La3Fe2B2N3 (I4/mmm)

The starting structure is a calculated one, made by putting other elements into a structure from the Materials Project or the Crystallography Open Database and relaxing it with the learned potential PET-OMat.

Structure relaxed by r2SCAN in our DFT code. Also run on that structure: the hybrid HSE06 (our DFT code). Relaxed separately: PBEsol (our DFT code) and the machine-learned potential PET-OMat-S.

Computing times, on virtual CPUs of a shared AMD EPYC server
Method | k-points | One run
r2SCAN (our DFT code) | 8×8×8 | 71 s on 2 CPUs
r2SCAN (VASP) | 8×8×8 | not given
PBEsol (our DFT code) | 8×8×8 | 53 s on 2 CPUs
r2SCAN+rVV10 (our DFT code) | 8×8×8 | 64 s on 2 CPUs
OFR2 (VASP) | 8×8×8 | not given
HSE06 (our DFT code) | 8×8×8 | 67 s on 16 CPUs
HSE06 (VASP) | 5×5×5 | not given
PET-OMat-S | n/a | under 1 s on 1 CPU
PBEsol+DMFT (w2dynamics) | 10×10×10 | not given
One run is the wall time to compute the 10-atom cell from scratch, at fixed geometry with those k-points, plus any analysis of its bands, orbitals and charges, which differs between methods. DMFT's k-points and times are for primitive cells, which can have fewer atoms, and one run covers its bands and all the iterations of its loop.

r2SCAN tends to overstate a metal's moments. HSE06 tends to make a metal's bands too wide and its moments too large, so a GGA is often nearer to measurement. The density of states is a broadened average over interpolated bands, and can be 20% or more from the value at the Fermi level itself. Bulk La3Fe2B2N3 was computed with parallel spins. At its relaxed geometry under PBEsol, one antiparallel start ends within 15 meV per magnetic atom, so the true order is left open. That test may not hold for r2SCAN, which finds much larger moments.

Property | r2SCAN | HSE06 | PBEsol | PET-OMat-S
Formation energy (eV/atom) | −1.013 | n/a | −1.006 | −0.971
Spin moment per atom (μB) | 0.30 | 0.36 | 0.23 | n/a
Volume per atom (Å³) | 14.43 | n/a | 13.77 | 14.28
Bulk modulus (GPa) | n/a | n/a | 156 | 135
Density of states at E_F (states/eV per atom) | 0.30 | 0.27 | 0.36 | n/a
Shear modulus (GPa) | n/a | n/a | 63 | 66

It has no band gap in r2SCAN. It has none in HSE06 either. MS-B86bl in the program VASP has no result, as it failed a test of convergence. Dynamical mean-field theory (PBEsol+DMFT in w2dynamics; U = 7.2 eV and J = 0.82 eV on Fe d; a static U of 6 eV on N p; no 4f states) describes the paramagnet at 600 K. Such results depend on U and J, and some true Mott insulators stay metals. The paramagnet is a metal whose quasiparticles are damped, so its mass enhancement is rough. It has a mass enhancement of 3.9 and unscreened d moments of up to 1.5 μB.

At 0 K, PBEsol finds no imaginary vibration at the zone centre.

Tetragonal, I4/mmm (No. 139), with a = 3.670 Å, c = 21.426 Å
B 4e (0, 0, 0.1879)
N 2b (0, 0, 1/2), 4e (0, 0, 0.1205)
Fe 4d (0, 1/2, 1/4)
La 2a (0, 0, 0), 4e (0, 0, 0.3735)